Relaxed structures: BaCaTi2O6

In BaCaTi2O6, every Ti atom was replaced by Zr or Hf. Each began in the structure of BaCaTi2O6, and the atoms and the lattice relaxed within its symmetry.

BaCaTi2O6 (Pmm2), relaxed in PBE (VASP):
{"group": "Pmm2", "cell": {"a": 3.881, "b": 7.778, "c": 4.296}, "sites": [["Ba", "1d", 0.5, 0.5, 0.596], ["Ca", "1c", 0.5, 0, 0.6852], ["O", "1a", 0, 0, 0.014], ["O", "1b", 0, 0.5, 0.0649], ["O", "2g", 0, 0.2328, 0.5302], ["O", "2h", 0.5, 0.2432, 0.0364], ["Ti", "2g", 0, 0.2431, 0.1133]]}

BaCaZr2O6 (Pmm2), unstable to distortion according to a learned potential, relaxed in PBE (VASP) (doubtful):
{"group": "Pmm2", "cell": {"a": 4.176, "b": 8.335, "c": 4.262}, "sites": [["Ba", "1d", 0.5, 0.5, 0.5893], ["Ca", "1c", 0.5, 0, 0.7133], ["O", "1a", 0, 0, 0.0047], ["O", "1b", 0, 0.5, 0.0547], ["O", "2g", 0, 0.2511, 0.5582], ["O", "2h", 0.5, 0.2378, 0.035], ["Zr", "2g", 0, 0.2469, 0.0858]]}

BaCaHf2O6 (Pmm2), unstable to distortion according to a learned potential, relaxed in PBE (VASP):
{"group": "Pmm2", "cell": {"a": 4.149, "b": 8.281, "c": 4.192}, "sites": [["Ba", "1d", 0.5, 0.5, 0.5792], ["Ca", "1c", 0.5, 0, 0.6984], ["Hf", "2g", 0, 0.2465, 0.0793], ["O", "1a", 0, 0, 0.0145], ["O", "1b", 0, 0.5, 0.0601], ["O", "2g", 0, 0.2484, 0.5618], ["O", "2h", 0.5, 0.2386, 0.0427]]}

BaCaHf2O6 (Pmm2), held on the lattice of BaCaTi2O6, relaxed in PBE (VASP):
{"group": "Pmm2", "cell": {"a": 3.881, "b": 7.778, "c": 4.296}, "sites": [["Ba", "1d", 0.5, 0.5, 0.6012], ["Ca", "1c", 0.5, 0, 0.6774], ["Hf", "2g", 0, 0.2445, 0.1088], ["O", "1a", 0, 0, 0.9989], ["O", "1b", 0, 0.5, 0.0525], ["O", "2g", 0, 0.2377, 0.5657], ["O", "2h", 0.5, 0.2426, 0.0205]]}
